Relaxed structures: Ti2NbAl3

In Ti2NbAl3, every Al atom was replaced by Si, Cu or Ge. Each began in the structure of Ti2NbAl3, and the atoms and the lattice relaxed within its symmetry.

Ti2NbAl3 (P-6m2), relaxed in r2SCAN:
{"group": "P-6m2", "cell": {"a": 2.892, "c": 13.903}, "sites": [["Al", "1d", "1/3", "2/3", 0.5], ["Al", "2h", "1/3", "2/3", 0.1685], ["Nb", "1a", 0, 0, 0], ["Ti", "2g", 0, 0, 0.3337]]}

Ti2NbSi3 (P-6m2), relaxed in r2SCAN:
{"group": "P-6m2", "cell": {"a": 2.903, "c": 12.536}, "sites": [["Nb", "1a", 0, 0, 0], ["Si", "1d", "1/3", "2/3", 0.5], ["Si", "2h", "1/3", "2/3", 0.1698], ["Ti", "2g", 0, 0, 0.3347]]}

Ti2NbCu3 (P-6m2), unstable to distortion according to a learned potential, relaxed in r2SCAN:
{"group": "P-6m2", "cell": {"a": 2.71, "c": 13.671}, "sites": [["Cu", "1d", "1/3", "2/3", 0.5], ["Cu", "2h", "1/3", "2/3", 0.1717], ["Nb", "1a", 0, 0, 0], ["Ti", "2g", 0, 0, 0.3363]]}

Ti2NbGe3 (P-6m2), relaxed in r2SCAN:
{"group": "P-6m2", "cell": {"a": 2.992, "c": 12.692}, "sites": [["Ge", "1d", "1/3", "2/3", 0.5], ["Ge", "2h", "1/3", "2/3", 0.1696], ["Nb", "1a", 0, 0, 0], ["Ti", "2g", 0, 0, 0.3345]]}

Ti2NbSi3 (P-6m2), held on the lattice of Ti2NbAl3, relaxed in PBEsol:
{"group": "P-6m2", "cell": {"a": 2.874, "c": 13.838}, "sites": [["Nb", "1a", 0, 0, 0], ["Si", "1d", "1/3", "2/3", 0.5], ["Si", "2h", "1/3", "2/3", 0.167], ["Ti", "2g", 0, 0, 0.3335]]}

Ti2NbSi3 (P-6m2), held on the lattice of Ti2NbAl3, relaxed in r2SCAN:
{"group": "P-6m2", "cell": {"a": 2.892, "c": 13.902}, "sites": [["Nb", "1a", 0, 0, 0], ["Si", "1d", "1/3", "2/3", 0.5], ["Si", "2h", "1/3", "2/3", 0.1669], ["Ti", "2g", 0, 0, 0.3335]]}
